Relaxed structures: LiInO2

Films of LiInO2 with (110) faces were cut to different thicknesses. Each has the bulk's composition, and bare surfaces. The in-plane lattice was held at the bulk's, and all atoms relaxed.

The (110) surface of LiInO2 (I41/amd), 4.6 Å film, relaxed in r2SCAN (VASP):
12
Lattice="5.5656 -0.01 0 -2.1828 5.1197 0 0 0 16.0683" pbc="T T F"
In 2.783 -0.005 6.507
O 1.101 1.107 6.534
O 2.281 4.002 6.534
Li -1.091 2.56 6.805
In 0 0 8.034
O 3.687 1.234 8.034
Li 1.691 2.555 8.034
O -0.304 3.876 8.034
Li 2.783 -0.005 9.263
O 0.589 1.446 9.535
O 2.793 3.663 9.535
In -1.091 2.56 9.561

The (110) surface of LiInO2 (I41/amd), 4.6 Å film, relaxed in PBEsol (Quantum ESPRESSO):
12
Lattice="5.5466 -0.0029 0 -2.1688 5.105 0 0 0 16.0683" pbc="T T F"
In 2.773 -0.001 6.513
O 1.102 1.099 6.534
O 2.275 4.003 6.534
Li -1.084 2.552 6.813
In 0 0 8.034
O 3.672 1.238 8.034
Li 1.689 2.551 8.034
O -0.294 3.864 8.034
Li 2.773 -0.001 9.255
O 0.581 1.444 9.534
O 2.796 3.658 9.534
In -1.084 2.552 9.555

The (110) surface of LiInO2 (I41/amd), 6.1 Å film, relaxed in r2SCAN (VASP):
16
Lattice="5.5656 -0.01 0 -2.1828 5.1197 0 0 0 17.6025" pbc="T T F"
O 1.109 1.129 6.52
O 2.274 3.981 6.52
In 2.783 -0.005 6.654
Li -1.091 2.56 6.722
Li 1.691 2.555 7.649
In 0 0 7.948
O 3.792 1.324 7.961
O -0.409 3.786 7.961
O 0.682 1.226 9.641
O 2.701 3.884 9.641
In -1.091 2.56 9.654
Li 2.783 -0.005 9.954
Li 0 0 10.88
In 1.691 2.555 10.948
O 3.365 1.421 11.082
O 0.018 3.689 11.082

The (110) surface of LiInO2 (I41/amd), 6.1 Å film, relaxed in PBEsol (Quantum ESPRESSO):
16
Lattice="5.5466 -0.0029 0 -2.1688 5.105 0 0 0 17.6025" pbc="T T F"
O 1.113 1.125 6.523
O 2.265 3.977 6.523
In 2.773 -0.001 6.663
Li -1.084 2.552 6.736
Li 1.689 2.551 7.677
In 0 0 7.943
O 3.78 1.323 7.969
O -0.403 3.779 7.969
O 0.682 1.227 9.633
O 2.696 3.875 9.633
In -1.084 2.552 9.659
Li 2.773 -0.001 9.926
Li 0 0 10.866
In 1.689 2.551 10.94
O 3.349 1.425 11.079
O 0.028 3.677 11.079

The (110) surface of LiInO2 (I41/amd), 7.7 Å film, relaxed in r2SCAN (VASP):
20
Lattice="5.5656 -0.01 0 -2.1828 5.1197 0 0 0 19.1366" pbc="T T F"
O 1.108 1.125 6.536
O 2.274 3.985 6.536
In 2.783 -0.005 6.578
Li -1.091 2.56 6.754
Li 1.691 2.555 7.844
In 0 0 8
O 3.756 1.276 7.99
O -0.374 3.834 7.99
Li 2.783 -0.005 9.568
O 0.734 1.352 9.568
In -1.091 2.56 9.568
O 2.649 3.758 9.568
O 3.582 1.392 11.146
In 1.691 2.555 11.137
O -0.199 3.718 11.146
Li 0 0 11.292
Li -1.091 2.56 12.382
In 2.783 -0.005 12.559
O 1.089 1.095 12.6
O 2.294 4.015 12.6

The (110) surface of LiInO2 (I41/amd), 7.7 Å film, relaxed in PBEsol (Quantum ESPRESSO):
20
Lattice="5.5466 -0.0029 0 -2.1688 5.105 0 0 0 19.1366" pbc="T T F"
O 1.111 1.119 6.536
O 2.267 3.983 6.536
In 2.773 -0.001 6.588
Li -1.084 2.552 6.755
Li 1.689 2.551 7.853
In 0 0 7.998
O 3.747 1.279 7.991
O -0.369 3.823 7.991
Li 2.773 -0.001 9.568
O 0.73 1.351 9.568
In -1.084 2.552 9.568
O 2.648 3.751 9.568
O 3.572 1.395 11.146
In 1.689 2.551 11.139
O -0.194 3.707 11.146
Li 0 0 11.283
Li -1.084 2.552 12.382
In 2.773 -0.001 12.549
O 1.093 1.092 12.6
O 2.285 4.01 12.6

The (110) surface of LiInO2 (I41/amd), 9.2 Å film, relaxed in r2SCAN (VASP):
24
Lattice="5.5656 -0.01 0 -2.1828 5.1197 0 0 0 20.6708" pbc="T T F"
O 1.111 1.129 6.53
O 2.272 3.981 6.53
In 2.783 -0.005 6.61
Li -1.091 2.56 6.766
Li 1.691 2.555 7.75
In 0 0 7.969
O 3.77 1.294 7.987
O -0.387 3.816 7.987
O 0.694 1.306 9.597
In -1.091 2.56 9.633
O 2.689 3.804 9.597
Li 2.783 -0.005 9.678
Li 0 0 10.992
In 1.691 2.555 11.038
O 3.477 1.301 11.073
O -0.094 3.809 11.073
In 2.783 -0.005 12.701
O 0.987 1.299 12.684
O 2.396 3.811 12.684
Li -1.091 2.56 12.921
Li 1.691 2.555 13.905
In 0 0 14.061
O 3.894 1.124 14.141
O -0.511 3.986 14.141

The (110) surface of LiInO2 (I41/amd), 9.2 Å film, relaxed in PBEsol (Quantum ESPRESSO):
24
Lattice="5.5466 -0.0029 0 -2.1688 5.105 0 0 0 20.6708" pbc="T T F"
O 1.113 1.124 6.532
O 2.265 3.978 6.532
In 2.773 -0.001 6.623
Li -1.084 2.552 6.764
Li 1.689 2.551 7.771
In 0 0 7.968
O 3.761 1.297 7.989
O -0.383 3.805 7.989
O 0.691 1.306 9.597
In -1.084 2.552 9.634
O 2.686 3.796 9.597
Li 2.773 -0.001 9.679
Li 0 0 10.992
In 1.689 2.551 11.037
O 3.465 1.304 11.074
O -0.087 3.798 11.074
In 2.773 -0.001 12.703
O 0.987 1.298 12.682
O 2.39 3.804 12.682
Li -1.084 2.552 12.9
Li 1.689 2.551 13.907
In 0 0 14.048
O 3.886 1.123 14.138
O -0.508 3.979 14.138
